Relaxed structures: IrSi

Films of IrSi with (100) faces were cut to different thicknesses. Each has the bulk's composition, and bare surfaces. The in-plane lattice was held at the bulk's, and all atoms relaxed.

The (100) surface of IrSi (Pnma), 13.9 Å film, relaxed in PBE:
20
Lattice="3.2719 0 0 0 6.3119 0 0 0 26.1803" pbc="T T F"
Si 2.454 5.879 6.68
Ir 2.454 1.793 7.531
Ir 0.818 4.374 7.534
Si 0.818 0.402 8.516
Si 2.454 3.551 9.283
Ir 2.454 1.3 10.319
Ir 0.818 5.037 10.298
Si 0.818 2.76 11.312
Si 2.454 5.91 12.08
Ir 2.454 1.864 13.097
Ir 0.818 4.448 13.084
Si 0.818 0.402 14.1
Si 2.454 3.552 14.868
Ir 2.454 1.275 15.882
Ir 0.818 5.012 15.861
Si 0.818 2.761 16.897
Si 2.454 5.91 17.665
Ir 2.454 1.938 18.647
Ir 0.818 4.519 18.649
Si 0.818 0.432 19.5

The (100) surface of IrSi (Pnma), 16.7 Å film, relaxed in PBE:
24
Lattice="3.2719 0 0 0 6.3119 0 0 0 28.9677" pbc="T T F"
Si 2.454 5.891 6.679
Ir 2.454 1.804 7.528
Ir 0.818 4.386 7.535
Si 0.818 0.414 8.515
Si 2.454 3.564 9.284
Ir 2.454 1.315 10.316
Ir 0.818 5.051 10.3
Si 0.818 2.773 11.314
Si 2.454 5.926 12.083
Ir 2.454 1.873 13.094
Ir 0.818 4.46 13.088
Si 0.818 0.414 14.106
Si 2.454 3.57 14.862
Ir 2.454 1.304 15.88
Ir 0.818 5.029 15.874
Si 0.818 2.77 16.885
Si 2.454 5.929 17.653
Ir 2.454 1.895 18.667
Ir 0.818 4.47 18.652
Si 0.818 0.408 19.683
Si 2.454 3.57 20.453
Ir 2.454 1.23 21.433
Ir 0.818 4.96 21.439
Si 0.818 2.735 22.289
